Monoclinic Hf4PdCd from first principles

The starting structure is that of Ti2Ag (I4/mmm), with Ag replaced by equal parts of Pd and Cd and Ti replaced by Hf in one ordered arrangement.

We optimised the atoms and lattice with plane-wave PBE, keeping the symmetry. We then ran r2SCAN on the result. For comparison we relaxed it with the machine-learned potential PET-MAD-S 1.6.

Computing times, on virtual CPUs of a shared Intel Xeon (Granite Rapids) server
Method | k-points | One run
PBE | 12×6×12 | 80 s on 8 CPUs
r2SCAN | 12×6×12 | 4.8 min on 2 CPUs
PET-MAD-S 1.6 | n/a | under 1 s on 1 CPU
One run is the wall time to compute the 6-atom cell from scratch, at fixed geometry with those k-points, plus any analysis of its bands, orbitals and charges, which differs between methods.

The density of states is a broadened average over interpolated bands, and can be 20% or more from the value at the Fermi level itself.

Property | PBE | PET-MAD-S 1.6 | r2SCAN
Formation energy (eV/atom) | −0.277 | −0.268 | n/a
Volume per atom (Å³) | 20.80 | 20.37 | n/a
Bulk modulus (GPa) | n/a | 111 | n/a
Density of states at E_F (states/eV per atom) | 0.52 | n/a | 0.45

It has no band gap in PBE.

At 0 K, PET-MAD-S 1.6 finds no imaginary vibration in a supercell of 12 atoms.

The crystal is monoclinic, C2/m (No. 12), with a = 12.258 Å, b = 3.243 Å, c = 6.501 Å, β = 105.0°. Its sites are Pd 2c (0, 0, 1/2); Cd 2a (0, 0, 0); Hf 4i (0.3334, 0, 0.174), 4i (0.3389, 0, 0.659).